Relaxed structures: Bi2Sn2O7

A uniaxial stress strained Bi2Sn2O7 along [110]. Positive strain is tensile. The atoms and the rest of the lattice relaxed, so that the only stress is the imposed one.

Bi2Sn2O7 (Fd-3m), unstable to distortion according to a learned potential, relaxed in r2SCAN (VASP):
{"group": "Fd-3m", "origin": 2, "cell": {"a": 10.638}, "sites": [["Bi", "16d", 0, 0, 0.5], ["O", "8b", 0.125, 0.125, 0.625], ["O", "48f", 0.0811, 0.375, 0.375], ["Sn", "16c", 0, 0, 0]]}

Bi2Sn2O7 (Fd-3m), unstable to distortion according to a learned potential, relaxed in revTPSS (VASP):
{"group": "Fd-3m", "origin": 2, "cell": {"a": 10.653}, "sites": [["Bi", "16c", 0, 0, 0], ["O", "8a", 0.125, 0.125, 0.125], ["O", "48f", 0.0827, 0.375, 0.875], ["Sn", "16d", 0, 0, 0.5]]}

Bi2Sn2O7 (Fd-3m), -2% uniaxial strain along [110], relaxed in r2SCAN (VASP):
{"group": "Imma", "cell": {"a": 7.372, "b": 7.572, "c": 10.701}, "sites": [["Bi", "4b", 0, 0, 0.5], ["Bi", "4d", 0.25, 0.25, 0.75], ["O", "4e", 0, 0.25, 0.3321], ["O", "4e", 0, 0.25, 0.6225], ["O", "4e", 0, 0.25, 0.9195], ["O", "16j", 0.2065, 0.0441, 0.1256], ["Sn", "4a", 0, 0, 0], ["Sn", "4c", 0.25, 0.25, 0.25]]}

Bi2Sn2O7 (Fd-3m), -2% uniaxial strain along [110], relaxed in PBEsol (VASP):
{"group": "Imma", "cell": {"a": 7.365, "b": 7.567, "c": 10.691}, "sites": [["Bi", "4b", 0, 0, 0.5], ["Bi", "4c", 0.25, 0.25, 0.25], ["O", "4e", 0, 0.25, 0.0818], ["O", "4e", 0, 0.25, 0.3776], ["O", "4e", 0, 0.25, 0.6663], ["O", "16j", 0.2078, 0.0426, 0.8742], ["Sn", "4a", 0, 0, 0], ["Sn", "4d", 0.25, 0.25, 0.75]]}

Bi2Sn2O7 (Fd-3m), -1% uniaxial strain along [110], relaxed in r2SCAN (VASP):
{"group": "Imma", "cell": {"a": 7.447, "b": 7.547, "c": 10.669}, "sites": [["Bi", "4b", 0, 0, 0.5], ["Bi", "4d", 0.25, 0.25, 0.75], ["O", "4e", 0, 0.25, 0.3315], ["O", "4e", 0, 0.25, 0.6238], ["O", "4e", 0, 0.25, 0.9192], ["O", "16j", 0.2063, 0.044, 0.1253], ["Sn", "4a", 0, 0, 0], ["Sn", "4c", 0.25, 0.25, 0.25]]}

Bi2Sn2O7 (Fd-3m), -1% uniaxial strain along [110], relaxed in PBEsol (VASP):
{"group": "Imma", "cell": {"a": 7.44, "b": 7.541, "c": 10.659}, "sites": [["Bi", "4b", 0, 0, 0.5], ["Bi", "4d", 0.25, 0.25, 0.75], ["O", "4e", 0, 0.25, 0.333], ["O", "4e", 0, 0.25, 0.6237], ["O", "4e", 0, 0.25, 0.9179], ["O", "16j", 0.2077, 0.0426, 0.1254], ["Sn", "4a", 0, 0, 0], ["Sn", "4c", 0.25, 0.25, 0.25]]}

Bi2Sn2O7 (Fd-3m), +1% uniaxial strain along [110], relaxed in r2SCAN (VASP):
{"group": "Imma", "cell": {"a": 7.499, "b": 7.598, "c": 10.609}, "sites": [["Bi", "4b", 0, 0, 0.5], ["Bi", "4d", 0.25, 0.25, 0.75], ["O", "4e", 0, 0.25, 0.3313], ["O", "4e", 0, 0.25, 0.6238], ["O", "4e", 0, 0.25, 0.9193], ["O", "16j", 0.2062, 0.0443, 0.1252], ["Sn", "4a", 0, 0, 0], ["Sn", "4c", 0.25, 0.25, 0.25]]}

Bi2Sn2O7 (Fd-3m), +1% uniaxial strain along [110], relaxed in PBEsol (VASP):
{"group": "Imma", "cell": {"a": 7.491, "b": 7.591, "c": 10.599}, "sites": [["Bi", "4b", 0, 0, 0.5], ["Bi", "4d", 0.25, 0.25, 0.75], ["O", "4e", 0, 0.25, 0.3328], ["O", "4e", 0, 0.25, 0.6237], ["O", "4e", 0, 0.25, 0.918], ["O", "16j", 0.2076, 0.0428, 0.1253], ["Sn", "4a", 0, 0, 0], ["Sn", "4c", 0.25, 0.25, 0.25]]}

Bi2Sn2O7 (Fd-3m), +2% uniaxial strain along [110], relaxed in r2SCAN (VASP):
{"group": "Imma", "cell": {"a": 7.475, "b": 7.673, "c": 10.58}, "sites": [["Bi", "4b", 0, 0, 0.5], ["Bi", "4d", 0.25, 0.25, 0.75], ["O", "4e", 0, 0.25, 0.3314], ["O", "4e", 0, 0.25, 0.6226], ["O", "4e", 0, 0.25, 0.9194], ["O", "16j", 0.2063, 0.0446, 0.1254], ["Sn", "4a", 0, 0, 0], ["Sn", "4c", 0.25, 0.25, 0.25]]}

Bi2Sn2O7 (Fd-3m), +2% uniaxial strain along [110], relaxed in PBEsol (VASP):
{"group": "Imma", "cell": {"a": 7.467, "b": 7.666, "c": 10.57}, "sites": [["Bi", "4b", 0, 0, 0.5], ["Bi", "4d", 0.25, 0.25, 0.75], ["O", "4e", 0, 0.25, 0.333], ["O", "4e", 0, 0.25, 0.6225], ["O", "4e", 0, 0.25, 0.9183], ["O", "16j", 0.2077, 0.0431, 0.1256], ["Sn", "4a", 0, 0, 0], ["Sn", "4c", 0.25, 0.25, 0.25]]}

Bi2Sn2O7 (Fd-3m), +2% uniaxial strain along [110], relaxed in revTPSS (VASP):
{"group": "Imma", "cell": {"a": 7.484, "b": 7.683, "c": 10.592}, "sites": [["Bi", "4b", 0, 0, 0.5], ["Bi", "4d", 0.25, 0.25, 0.75], ["O", "4e", 0, 0.25, 0.3334], ["O", "4e", 0, 0.25, 0.6224], ["O", "4e", 0, 0.25, 0.9182], ["O", "16j", 0.2079, 0.0428, 0.1256], ["Sn", "4a", 0, 0, 0], ["Sn", "4c", 0.25, 0.25, 0.25]]}

Bi2Sn2O7 (Fd-3m), +2% uniaxial strain along [110], other dimensions held, relaxed in r2SCAN (VASP):
{"group": "Imma", "cell": {"a": 7.523, "b": 7.673, "c": 10.638}, "sites": [["Bi", "4b", 0, 0, 0.5], ["Bi", "4d", 0.25, 0.25, 0.75], ["O", "4e", 0, 0.25, 0.3309], ["O", "4e", 0, 0.25, 0.6232], ["O", "4e", 0, 0.25, 0.9194], ["O", "16j", 0.206, 0.0448, 0.1252], ["Sn", "4a", 0, 0, 0], ["Sn", "4c", 0.25, 0.25, 0.25]]}

Bi2Sn2O7 (Fd-3m), +2% uniaxial strain along [110], other dimensions held, relaxed in PBEsol (VASP):
{"group": "Imma", "cell": {"a": 7.516, "b": 7.666, "c": 10.629}, "sites": [["Bi", "4b", 0, 0, 0.5], ["Bi", "4d", 0.25, 0.25, 0.75], ["O", "4e", 0, 0.25, 0.3325], ["O", "4e", 0, 0.25, 0.6231], ["O", "4e", 0, 0.25, 0.9182], ["O", "16j", 0.2074, 0.0433, 0.1253], ["Sn", "4a", 0, 0, 0], ["Sn", "4c", 0.25, 0.25, 0.25]]}
